Crystal record: Si8GeC5Sn2 (Cm)

This crystal was modelled from Si4Ge3Sn (P3m1; itself made from Ge by substitution) by replacing 83.3% of the Ge by C in an ordered pattern.

Method
PBE: plane-wave DFT, gave the structure
MACE-MPA-0: machine-learned potential, relaxed for itself

Computing times, on virtual CPUs of a shared Intel Xeon (Granite Rapids) server
Method | k-points | One run
PBE | 7×7×7 | 3.4 min on 2 CPUs
MACE-MPA-0 | n/a | under 1 s on 1 CPU
One run is the wall time to compute the 16-atom cell from scratch, at fixed geometry with those k-points, plus any analysis of its bands, orbitals and charges, which differs between methods.

The density of states is a broadened average over interpolated bands, and can be 20% or more from the value at the Fermi level itself. The formation energy's elemental references include diamond-cubic C.

Properties
Formation energy (eV/atom): PBE gives 0.431, MACE-MPA-0 gives 0.400
Volume per atom (Å³): PBE gives 15.66, MACE-MPA-0 gives 15.79
Bulk modulus (GPa): MACE-MPA-0 gives 87
Density of states within 0.4 eV of E_F (states/eV per atom): PBE gives 0.12

It has no band gap in PBE.

Stability
At 0 K, MACE-MPA-0 finds no imaginary vibration in a supercell of 32 atoms. In PBE it is unstable against its elements.

Structure
data_Si8GeC5Sn2
_symmetry_space_group_name_H-M 'Cm'
_symmetry_Int_Tables_number 8
_cell_length_a 24.398
_cell_length_b 3.46
_cell_length_c 6.134
_cell_angle_alpha 90
_cell_angle_beta 104.53
_cell_angle_gamma 90
loop_
_atom_site_label
_atom_site_fract_x
_atom_site_fract_y
_atom_site_fract_z
Si1 0.2038 0 0.2143
Si2 0.7004 0 0.6907
Si3 0.4548 0 0.4925
Si4 0.9585 0 0.9153
Si5 0.6646 0 0.9938
Si6 0.1564 0 0.4856
Si7 0.5639 0 0.894
Si8 0.0566 0 0.3926
C1 0.0385 0 0.0251
C2 0.5354 0 0.5448
C3 0.8577 0 0.5291
C4 0.3373 0 0.0068
C5 0.9259 0 0.5961
Ge1 0.4206 0 0.0938
Sn1 0.3155 0 0.327
Sn2 0.8102 0 0.7983